Tl4V2O7 (P-3m1)

The starting structure is Materials Project mp-541368.

Method
VASP relaxed the atoms and the lattice in PBE+U, with PBE PAW potentials (O, V_pv, Tl_d), a 520 eV cutoff, Gaussian smearing of 0.05 eV, U = 3.25 eV on V d and 4×4×3 k-points along the computed cell's own vectors. r2SCAN was run once at that geometry, with no U, from the same starting spins. The spins are collinear and spin–orbit coupling is left out, so no moment has an orbital part. An atom's moment is the part within a sphere round it, so the atoms' moments needn't add up to the cell's.

Computing times, on virtual CPUs of a shared Intel Xeon server
Method | k-points | Work | Runs | Total CPU time
PBE+U (VASP) | 4×4×3 | 1 cell of 13 atoms, relaxed | 7 | 3.9 h
r2SCAN (VASP) | 4×4×3 | 1 cell of 13 atoms, fixed geometry | 1 | 20 min
A total includes any relaxation, mostly from another method's geometry, and further runs for band edges, spin states, other properties or references, whose cells and meshes can differ.

The PBE+U formation energy is against the pure elements, each relaxed by the same method but with no U on V. It includes the fitted corrections of Wang et al. (2021) that the Materials Project uses: −0.687 eV for each O and −1.700 eV for each V. In a test on known compounds, such values lay typically 0.05 eV per atom from measured enthalpies, and over 0.18 in one case of ten. It doesn't show whether the crystal is stable against other compounds.

Structure
The crystal is trigonal (P-3m1). Its 13-atom cell in extended XYZ format, in Å:
13
Lattice="6.0922 0 0 -3.0461 5.276 0 0 0 7.9411" pbc="T T T"
O 4.675 0.818 1.59
O 3.046 3.64 1.59
O 1.417 0.818 1.59
O 1.629 4.458 6.351
O 0 1.636 6.351
O -1.629 4.458 6.351
O 0 0 3.971
V 0 0 5.802
V 0 0 2.139
Tl 0 3.517 0.583
Tl 3.046 1.759 7.358
Tl 3.046 1.759 3.243
Tl 0 3.517 4.698

Spin moments in μB, in the same order of atoms:
PBE+U: 0.00 0.00 0.00 0.00 0.00 0.00 0.00 0.00 0.00 0.00 0.00 0.00 0.00
r2SCAN: 0.00 0.00 0.00 0.00 0.00 0.00 0.00 0.00 0.00 0.00 0.00 0.00 0.00

Results
Net spin moment of the 13-atom cell: PBE+U gives 0.00 μB, r2SCAN gives 0.00 μB
Formation energy: PBE+U gives −1.826 eV/atom
Volume: PBE+U gives 19.63 Å³ per atom

In PBE+U the state given has no atom with a moment of 0.1 μB or more, and a gap at the computed k-points. Its spins started with sizes of 3 μB on V. The crystal was first relaxed from a start with parallel spins, and two other patterns of signs were then tried at that geometry. Both ended with much the same moments as the first. An order that wasn't tried may lie lower. The relaxation kept the symmetry of the atoms and their starting spins. Any distortions of under 0.02 Å were then averaged out.

Experiment
The measured lattice constant a is 5.9388 Å at 293 K (Jouanneaux et al., 1992), while PBE+U gives 6.092 Å. The measured lattice constant c is 7.7322 Å at 293 K (Jouanneaux et al., 1992), while PBE+U gives 7.941 Å.